Relaxed structures: Y2Au3Zn4Al

In Y2Au3Zn4Al, one Au atom in 9 (8-fold site) was replaced by Cu, Cd or Hg. All runs used one cell of 30 atoms, in which the atoms and the lattice relaxed.

Y2Au3Zn4Al (C222), relaxed in r2SCAN:
{"group": "C222", "cell": {"a": 5.644, "b": 5.668, "c": 11.779}, "sites": [["Al", "2b", 0, 0.5, 0], ["Au", "2a", 0, 0, 0], ["Au", "4k", 0.25, 0.25, 0.3537], ["Y", "4k", 0.25, 0.25, 0.756], ["Zn", "2c", 0, 0.5, 0.5], ["Zn", "2d", 0, 0, 0.5], ["Zn", "4k", 0.25, 0.25, 0.1393]]}

Y2Au3Zn4Al (C222), relaxed in PBEsol:
{"group": "C222", "cell": {"a": 5.582, "b": 5.599, "c": 11.801}, "sites": [["Al", "2b", 0, 0.5, 0], ["Au", "2a", 0, 0, 0], ["Au", "4k", 0.25, 0.25, 0.3529], ["Y", "4k", 0.25, 0.25, 0.7555], ["Zn", "2c", 0, 0.5, 0.5], ["Zn", "2d", 0, 0, 0.5], ["Zn", "4k", 0.25, 0.25, 0.1403]]}

Y2Au3Zn4Al (C222), relaxed in r2SCAN+rVV10:
{"group": "C222", "cell": {"a": 5.616, "b": 5.638, "c": 11.749}, "sites": [["Al", "2b", 0, 0.5, 0], ["Au", "2a", 0, 0, 0], ["Au", "4k", 0.25, 0.25, 0.3537], ["Y", "4k", 0.25, 0.25, 0.7558], ["Zn", "2c", 0, 0.5, 0.5], ["Zn", "2d", 0, 0, 0.5], ["Zn", "4k", 0.25, 0.25, 0.1396]]}

Cu substituting for Au (8-fold site) in Y2Au3Zn4Al (C222), 1 in 9, relaxed in r2SCAN:
{"group": "C222", "cell": {"a": 5.648, "b": 16.884, "c": 11.736}, "sites": [["Al", "2b", 0, 0.5, 0], ["Al", "4g", 0, 0.1661, 0], ["Au", "4g", 0, 0.3345, 0], ["Au", "4k", 0.25, 0.25, 0.3534], ["Au", "8l", 0.2487, 0.0835, 0.6481], ["Cu", "2a", 0, 0, 0], ["Y", "4k", 0.25, 0.25, 0.759], ["Y", "8l", 0.2458, 0.4165, 0.2427], ["Zn", "2c", 0, 0.5, 0.5], ["Zn", "2d", 0, 0, 0.5], ["Zn", "4h", 0, 0.1667, 0.5], ["Zn", "4h", 0, 0.3339, 0.5], ["Zn", "4k", 0.25, 0.25, 0.1385], ["Zn", "8l", 0.2363, 0.0792, 0.8648]]}

Cu substituting for Au (8-fold site) in Y2Au3Zn4Al (C222), 1 in 9, relaxed in PBEsol:
{"group": "C222", "cell": {"a": 5.578, "b": 16.692, "c": 11.76}, "sites": [["Al", "2b", 0, 0.5, 0], ["Al", "4g", 0, 0.1658, 0], ["Au", "4g", 0, 0.3346, 0], ["Au", "4k", 0.25, 0.25, 0.3525], ["Au", "8l", 0.2483, 0.0836, 0.6489], ["Cu", "2a", 0, 0, 0], ["Y", "4k", 0.25, 0.25, 0.7587], ["Y", "8l", 0.2453, 0.4163, 0.2433], ["Zn", "2c", 0, 0.5, 0.5], ["Zn", "2d", 0, 0, 0.5], ["Zn", "4h", 0, 0.1667, 0.5], ["Zn", "4h", 0, 0.334, 0.5], ["Zn", "4k", 0.25, 0.25, 0.1392], ["Zn", "8l", 0.2362, 0.0791, 0.8637]]}

Cd substituting for Au (8-fold site) in Y2Au3Zn4Al (C222), 1 in 9, relaxed in r2SCAN:
{"group": "C222", "cell": {"a": 5.704, "b": 17.025, "c": 11.751}, "sites": [["Al", "2b", 0, 0.5, 0], ["Al", "4g", 0, 0.1719, 0], ["Au", "4g", 0, 0.3322, 0], ["Au", "4k", 0.25, 0.25, 0.3559], ["Au", "8l", 0.2491, 0.4168, 0.6456], ["Cd", "2a", 0, 0, 0], ["Y", "4k", 0.25, 0.25, 0.7529], ["Y", "8l", 0.2492, 0.083, 0.2472], ["Zn", "2c", 0, 0.5, 0.5], ["Zn", "2d", 0, 0, 0.5], ["Zn", "4h", 0, 0.166, 0.5], ["Zn", "4h", 0, 0.3336, 0.5], ["Zn", "4k", 0.25, 0.25, 0.1422], ["Zn", "8l", 0.2472, 0.4144, 0.8603]]}

Cd substituting for Au (8-fold site) in Y2Au3Zn4Al (C222), 1 in 9, relaxed in PBEsol:
{"group": "C222", "cell": {"a": 5.63, "b": 16.825, "c": 11.783}, "sites": [["Al", "2b", 0, 0.5, 0], ["Al", "4g", 0, 0.1716, 0], ["Au", "4g", 0, 0.3326, 0], ["Au", "4k", 0.25, 0.25, 0.3549], ["Au", "8l", 0.2493, 0.4168, 0.6464], ["Cd", "2a", 0, 0, 0], ["Y", "4k", 0.25, 0.25, 0.7523], ["Y", "8l", 0.2495, 0.083, 0.2478], ["Zn", "2c", 0, 0.5, 0.5], ["Zn", "2d", 0, 0, 0.5], ["Zn", "4h", 0, 0.1661, 0.5], ["Zn", "4h", 0, 0.3336, 0.5], ["Zn", "4k", 0.25, 0.25, 0.1428], ["Zn", "8l", 0.2478, 0.4145, 0.8593]]}

Hg substituting for Au (8-fold site) in Y2Au3Zn4Al (C222), 1 in 9, relaxed in r2SCAN:
{"group": "C222", "cell": {"a": 5.697, "b": 17.018, "c": 11.763}, "sites": [["Al", "2b", 0, 0.5, 0], ["Al", "4g", 0, 0.1718, 0], ["Au", "4g", 0, 0.3325, 0], ["Au", "4k", 0.25, 0.25, 0.3557], ["Au", "8l", 0.2497, 0.417, 0.6457], ["Hg", "2a", 0, 0, 0], ["Y", "4k", 0.25, 0.25, 0.7528], ["Y", "8l", 0.2497, 0.0831, 0.2468], ["Zn", "2c", 0, 0.5, 0.5], ["Zn", "2d", 0, 0, 0.5], ["Zn", "4h", 0, 0.166, 0.5], ["Zn", "4h", 0, 0.3338, 0.5], ["Zn", "4k", 0.25, 0.25, 0.142], ["Zn", "8l", 0.2462, 0.414, 0.8599]]}

Hg substituting for Au (8-fold site) in Y2Au3Zn4Al (C222), 1 in 9, relaxed in PBEsol:
{"group": "C222", "cell": {"a": 5.624, "b": 16.819, "c": 11.797}, "sites": [["Al", "2b", 0, 0.5, 0], ["Al", "4g", 0, 0.1714, 0], ["Au", "4g", 0, 0.3329, 0], ["Au", "4k", 0.25, 0.25, 0.3546], ["Au", "8l", 0.2497, 0.4169, 0.6464], ["Hg", "2a", 0, 0, 0], ["Y", "4k", 0.25, 0.25, 0.7521], ["Y", "8l", 0.2497, 0.0831, 0.2475], ["Zn", "2c", 0, 0.5, 0.5], ["Zn", "2d", 0, 0, 0.5], ["Zn", "4h", 0, 0.1662, 0.5], ["Zn", "4h", 0, 0.3336, 0.5], ["Zn", "4k", 0.25, 0.25, 0.1426], ["Zn", "8l", 0.2464, 0.4141, 0.8587]]}

Hg substituting for Au (8-fold site) in Y2Au3Zn4Al (C222), 1 in 9, relaxed in r2SCAN+rVV10:
{"group": "C222", "cell": {"a": 5.665, "b": 16.93, "c": 11.734}, "sites": [["Al", "2b", 0, 0.5, 0], ["Al", "4g", 0, 0.1716, 0], ["Au", "4g", 0, 0.3326, 0], ["Au", "4k", 0.25, 0.25, 0.3556], ["Au", "8l", 0.2497, 0.417, 0.6457], ["Hg", "2a", 0, 0, 0], ["Y", "4k", 0.25, 0.25, 0.7526], ["Y", "8l", 0.2497, 0.0831, 0.2468], ["Zn", "2c", 0, 0.5, 0.5], ["Zn", "2d", 0, 0, 0.5], ["Zn", "4h", 0, 0.1661, 0.5], ["Zn", "4h", 0, 0.3337, 0.5], ["Zn", "4k", 0.25, 0.25, 0.1421], ["Zn", "8l", 0.2463, 0.4141, 0.8596]]}
